Relaxed structures: TiIrO4

The Ti and Ir atoms of TiIrO4 were arranged in different patterns on the sites that they share. All patterns used one cell of 24 atoms with 8 of these sites, and the atoms and the lattice relaxed.

TiIrO4 (P-421m), relaxed in r2SCAN:
{"group": "P-42_1m", "cell": {"a": 4.592, "c": 6.015}, "sites": [["Ir", "2c", 0, 0.5, 0.1183], ["O", "4e", 0.1993, 0.6993, 0.8668], ["O", "4e", 0.1999, 0.6999, 0.3769], ["Ti", "2c", 0, 0.5, 0.6131]]}

TiIrO4 (P-421m), relaxed in PBEsol:
{"group": "P-42_1m", "cell": {"a": 4.61, "c": 5.92}, "sites": [["Ir", "2c", 0, 0.5, 0.1171], ["O", "4e", 0.2003, 0.7003, 0.3751], ["O", "4e", 0.2024, 0.7024, 0.8659], ["Ti", "2c", 0, 0.5, 0.6165]]}

TiIrO4 (Pmmm), relaxed in r2SCAN:
{"group": "Pmmm", "cell": {"a": 6.087, "b": 6.436, "c": 6.472}, "sites": [["Ir", "1c", 0, 0, 0.5], ["Ir", "1e", 0, 0.5, 0], ["Ir", "2l", 0.2495, 0.5, 0.5], ["O", "2m", 0, 0.1919, 0], ["O", "2n", 0, 0.3029, 0.5], ["O", "2o", 0.5, 0.1961, 0], ["O", "2p", 0.5, 0.3054, 0.5], ["O", "4w", 0.2572, 0, 0.3028], ["O", "4x", 0.2549, 0.5, 0.1973], ["Ti", "1d", 0.5, 0, 0.5], ["Ti", "1f", 0.5, 0.5, 0], ["Ti", "2i", 0.2513, 0, 0]]}

TiIrO4 (Pmmm), relaxed in PBEsol:
{"group": "Pmmm", "cell": {"a": 6.055, "b": 6.423, "c": 6.468}, "sites": [["Ir", "1c", 0, 0, 0.5], ["Ir", "1e", 0, 0.5, 0], ["Ir", "2l", 0.2494, 0.5, 0.5], ["O", "2m", 0, 0.1928, 0], ["O", "2n", 0, 0.3027, 0.5], ["O", "2o", 0.5, 0.1961, 0], ["O", "2p", 0.5, 0.3054, 0.5], ["O", "4w", 0.2565, 0, 0.3026], ["O", "4x", 0.2546, 0.5, 0.198], ["Ti", "1d", 0.5, 0, 0.5], ["Ti", "1f", 0.5, 0.5, 0], ["Ti", "2i", 0.2516, 0, 0]]}

TiIrO4 (Cmmm), relaxed in r2SCAN:
{"group": "Cmmm", "cell": {"a": 6.425, "b": 6.459, "c": 3.065}, "sites": [["Ir", "2c", 0, 0.5, 0.5], ["O", "4h", 0.1926, 0, 0.5], ["O", "4i", 0, 0.3056, 0], ["Ti", "2a", 0, 0, 0]]}
